Relaxed structures: Bi2OSe2

In a sheet of Bi2OSe2, every Bi atom was replaced by Y, Sb or La. Each began in the structure of Bi2OSe2, and the atoms and the in-plane lattice relaxed within its symmetry.

A sheet of Y2OSe2, relaxed in PBE:
10
Lattice="0 -3.9071 0 3.9071 0 0 0 0 24.7425" pbc="T T F"
Se 0 -1.954 6.171
Y 1.954 0 6.976
Se 1.954 0 9.581
Y 0 -1.954 11.26
O 1.954 -1.954 12.371
O 0 0 12.371
Y 1.954 0 13.483
Se 0 -1.954 15.161
Y 0 -1.954 17.766
Se 1.954 0 18.572

A sheet of Sb2OSe2, unstable to distortion according to a learned potential, relaxed in PBE:
10
Lattice="0 -3.9636 0 3.9636 0 0 0 0 24.0949" pbc="T T F"
Se 0 -1.982 6.249
Sb 1.982 0 6.802
Se 1.982 0 9.369
Sb 0 -1.982 10.839
O 1.982 -1.982 12.047
O 0 0 12.047
Sb 1.982 0 13.256
Se 0 -1.982 14.726
Sb 0 -1.982 17.293
Se 1.982 0 17.846

A sheet of La2OSe2, unstable to distortion according to a learned potential, relaxed in PBE:
10
Lattice="0 -4.1524 0 4.1524 0 0 0 0 25.353" pbc="T T F"
Se 0 -2.076 6.329
La 2.076 0 7.079
Se 2.076 0 9.808
La 0 -2.076 11.475
O 2.076 -2.076 12.676
O 0 0 12.676
La 2.076 0 13.878
Se 0 -2.076 15.545
La 0 -2.076 18.274
Se 2.076 0 19.024

A sheet of Y2OSe2, held on the lattice of Bi2OSe2, relaxed in PBE:
10
Lattice="0 -4.0519 0 4.0519 0 0 0 0 24.3583" pbc="T T F"
Se 0 -2.026 6.213
Y 2.026 0 6.876
Se 2.026 0 9.478
Y 0 -2.026 11.132
O 2.026 -2.026 12.179
O 0 0 12.179
Y 2.026 0 13.226
Se 0 -2.026 14.88
Y 0 -2.026 17.482
Se 2.026 0 18.145
